Relaxed structures: RbEuO2

One point defect at a time was put into RbEuO2: Rb vacancy; Eu vacancy; Eu interstitial. The perfect cell has 28 atoms. Its lattice was held, and the atoms relaxed.

A neutral Rb vacancy in RbEuO2 (R-3m), 28-atom cell, spin-polarized, relaxed in PBEsol:
{"group": "R-3", "cell": {"a": 9.377, "c": 19.307}, "sites": [["Eu", "3b", 0, 0, 0.5], ["Eu", "18f", 0.0484, 0.237, 0.165], ["O", "6c", 0, 0, 0.2247], ["O", "18f", 0.0483, 0.2447, 0.8894], ["O", "18f", 0.0487, 0.2378, 0.4407], ["Rb", "18f", 0.0573, 0.2508, 0.667]]}

A neutral Eu vacancy in RbEuO2 (R-3m), 28-atom cell, spin-polarized, relaxed in PBEsol:
{"group": "R-3", "cell": {"a": 9.377, "c": 19.307}, "sites": [["Eu", "18f", 0.0478, 0.2411, 0.6664], ["O", "6c", 0, 0, 0.2793], ["O", "18f", 0.0424, 0.237, 0.3929], ["O", "18f", 0.0483, 0.4396, 0.6018], ["Rb", "3b", 0, 0, 0.5], ["Rb", "18f", 0.0537, 0.2274, 0.1594]]}

A neutral Eu interstitial in RbEuO2 (R-3m), 28-atom cell, spin-polarized, relaxed in PBEsol:
{"group": "R3", "cell": {"a": 9.377, "c": 19.307}, "sites": [["Eu", "3a", 0, 0, 0.4774], ["Eu", "3a", 0, 0, 0.6271], ["Eu", "9b", 0.0454, 0.2354, 0.1712], ["Eu", "9b", 0.1446, 0.717, 0.4966], ["O", "3a", 0, 0, 0.2341], ["O", "3a", 0, 0, 0.7508], ["O", "9b", 0.044, 0.2404, 0.4358], ["O", "9b", 0.0519, 0.2317, 0.892], ["O", "9b", 0.1424, 0.7069, 0.7752], ["O", "9b", 0.1535, 0.7065, 0.233], ["Rb", "3a", 0, 0, 0.9957], ["Rb", "9b", 0.0199, 0.4197, 0.3432], ["Rb", "9b", 0.1222, 0.6956, 0.9971]]}
